Trigonal Fe2Te from first principles

The starting structure is a calculated one from the Alexandria database (agm003197353).

Method
Structure relaxed by rVV10 in the program VASP. Also run on that structure: the hybrid HSE06+D3(BJ) (our DFT code).

Computing times, on virtual CPUs of a shared Intel Xeon server
Method | k-points | One run
rVV10 (VASP) | 10×10×5 | not given
r2SCAN+SOC (VASP) | 10×10×5 | not given
OFR2 (VASP) | 10×10×5 | not given
r2SCAN+rVV10 (our DFT code) | 10×10×5 | 1.7 min on 1 CPU
HSE12s (our DFT code) | 6×6×3 | 78 s on 4 CPUs
HSE06+D3(BJ) (our DFT code) | 10×10×5 | 86 s on 16 CPUs
PBEsol+DMFT (w2dynamics) | 10×10×4 | not given
One run is the wall time to compute the 6-atom cell from scratch, at fixed geometry with those k-points, plus any analysis of its bands, orbitals and charges, which differs between methods. DMFT's k-points and times are for primitive cells, which can have fewer atoms, and one run covers its bands and all the iterations of its loop.

The anisotropy is the energy with the spins across an axis, as a mean over such directions, less that with them along it. Here that axis is the crystal's main axis of symmetry. It is the spin-orbit part alone, with no dipolar or shape energy, for a perfectly ordered crystal at 0 K, from the magnetic force theorem on a finer k-mesh than the one listed (in the first method, 19×19×8). In tests on 17 metals, PBEsol gave the measured sign for 16, but came within a factor of two for only 10. A semiconductor whose gap it closes can get the wrong sign, as MnTe did. HSE06+D3(BJ) tends to make a metal's bands too wide and its moments too large, so a GGA is often nearer to measurement. Bulk Fe2Te was computed with parallel spins. At its relaxed geometry under rVV10, the lower of two antiparallel starts ends about 70 meV per magnetic atom higher, and no other order was tried. The geometry comes from the rVV10 functional, which tends to make lattice constants too large, by up to about 3%.

Properties
Method | Formation energy (eV/atom) | Spin moment per atom (μB) | Volume per atom (Å³) | Magnetocrystalline anisotropy (positive for an easy axis), in meV/atom
rVV10 | 0.056 | 1.21 | 18.26 | 0.169
HSE06+D3(BJ) | n/a | 1.99 | n/a | n/a

It has no band gap in rVV10, and the states at the Fermi level are mainly Fe d. It has none in HSE06+D3(BJ) either. In our DFT code, rVV10 gives a magnetocrystalline anisotropy (positive for an easy axis) of 0.276 meV/atom. LDA in our DFT code disagrees on the volume per atom, giving 16.23 Å³. Dynamical mean-field theory (PBEsol+DMFT in w2dynamics; U = 6.6 eV and J = 0.82 eV on Fe d; a static U of 2 eV on Te p) describes the paramagnet at 600 K. Such results depend on U and J, and some true Mott insulators stay metals. The paramagnet is a bad metal, in which d electrons of Fe scatter too strongly to form quasiparticles, so it has no mass enhancement. It has unscreened d moments of up to 2.1 μB.

Stability
At 0 K, rVV10 in our DFT code finds no imaginary vibration at the zone centre. In rVV10 it is unstable against its elements.

Structure
The crystal is trigonal (P-3m1). Its primitive cell in extended XYZ format, in Å:
6
Lattice="4.027 0 0 -2.0135 3.4875 0 0 0 7.8019" pbc="T T T"
Fe 0 0 1.168
Fe 0 0 6.634
Fe 0 2.325 0.44
Fe 2.014 1.162 7.362
Te 0 2.325 5.465
Te 2.014 1.162 2.337